Relaxed structures: BaSrTi2O6

Shear strain was applied to BaSrTi2O6 between [100] and [001]. The strain is the decrease of the right angle between them, in hundredths of a radian. Indices refer to the conventional cell of the ordered crystal (I4mm). On the cubic axes of the simpler crystal in which Sr and Ba aren't told apart, [001] is of the type <100> and [100] is of the type <110>. Only the atoms relaxed in the strained cells.

BaSrTi2O6 (I4mm), +1.8% shear strain between [100] and [001], relaxed in PBEsol (VASP) (doubtful: the cells may differ in a second way, such as a distortion that only some of them made, so their differences needn't come from the stated change):
{"group": "Cm", "cell": {"a": 9.602, "b": 5.557, "c": 5.557, "beta": 124.32}, "sites": [["Ba", "2a", 0.2108, 0, 0.2077], ["O", "2a", 0.2191, 0, 0.7224], ["O", "2a", 0.2191, 0.5, 0.2239], ["O", "4b", 0.4677, 0.2491, 0.7219], ["O", "4b", 0.4688, 0.2492, 0.2247], ["Sr", "2a", 0.2066, 0.5, 0.6991], ["Ti", "2a", 0.4557, 0, 0.9467], ["Ti", "2a", 0.4557, 0.5, 0.447]]}

BaSrTi2O6 (I4mm), +3.6% shear strain between [100] and [001], relaxed in PBEsol (SIESTA) (doubtful: the cells may differ in a second way, such as a distortion that only some of them made, so their differences needn't come from the stated change):
{"group": "Cm", "cell": {"a": 9.508, "b": 5.559, "c": 5.56, "beta": 123.7}, "sites": [["Ba", "2a", 0.2113, 0, 0.208], ["O", "2a", 0.2185, 0, 0.7222], ["O", "2a", 0.2185, 0.5, 0.2243], ["O", "4b", 0.4675, 0.2493, 0.7221], ["O", "4b", 0.4686, 0.2491, 0.225], ["Sr", "2a", 0.2074, 0.5, 0.6992], ["Ti", "2a", 0.4561, 0, 0.9458], ["Ti", "2a", 0.4561, 0.5, 0.4463]]}

BaSrTi2O6 (I4mm), +5.4% shear strain between [100] and [001], relaxed in PBEsol (VASP) (doubtful: the cells may differ in a second way, such as a distortion that only some of them made, so their differences needn't come from the stated change):
{"group": "Cm", "cell": {"a": 9.439, "b": 5.557, "c": 5.559, "beta": 122.93}, "sites": [["Ba", "2a", 0.2103, 0, 0.2058], ["O", "2a", 0.2193, 0, 0.7233], ["O", "2a", 0.2194, 0.5, 0.2269], ["O", "4b", 0.4686, 0.2494, 0.7239], ["O", "4b", 0.4694, 0.2487, 0.2269], ["Sr", "2a", 0.2049, 0.5, 0.694], ["Ti", "2a", 0.4549, 0, 0.9438], ["Ti", "2a", 0.4551, 0.5, 0.4446]]}
